Relaxed structures: Ti2Ag

The outermost plane of Ti on both faces of a (001) film of Ti2Ag was replaced by Zr or Hf. The film has 6 atoms in its cell. They relaxed, at the in-plane lattice that an earlier step gave it.

A (001) film of Ti2Ag, about 12 Å thick, relaxed in LDA (VASP):
6
Lattice="2.8515 0 0 0 2.8515 0 0 0 22.9859" pbc="T T F"
Ti 0 0 6.582
Ag 1.426 1.426 8.545
Ti 0 0 10.567
Ti 1.426 1.426 12.418
Ag 0 0 14.441
Ti 1.426 1.426 16.404

A (001) film of Ti2Ag, about 12 Å thick, with Zr for the outermost Ti, relaxed in LDA (VASP):
6
Lattice="2.8515 0 0 0 2.8515 0 0 0 22.82" pbc="T T F"
Zr 0 0 6.311
Ag 1.426 1.426 8.488
Ti 0 0 10.488
Ti 1.426 1.426 12.332
Ag 0 0 14.332
Zr 1.426 1.426 16.509

A (001) film of Ti2Ag, about 12 Å thick, with Hf for the outermost Ti, relaxed in LDA (VASP):
6
Lattice="2.8515 0 0 0 2.8515 0 0 0 22.82" pbc="T T F"
Hf 0 0 6.351
Ag 1.426 1.426 8.481
Ti 0 0 10.489
Ti 1.426 1.426 12.331
Ag 0 0 14.339
Hf 1.426 1.426 16.469
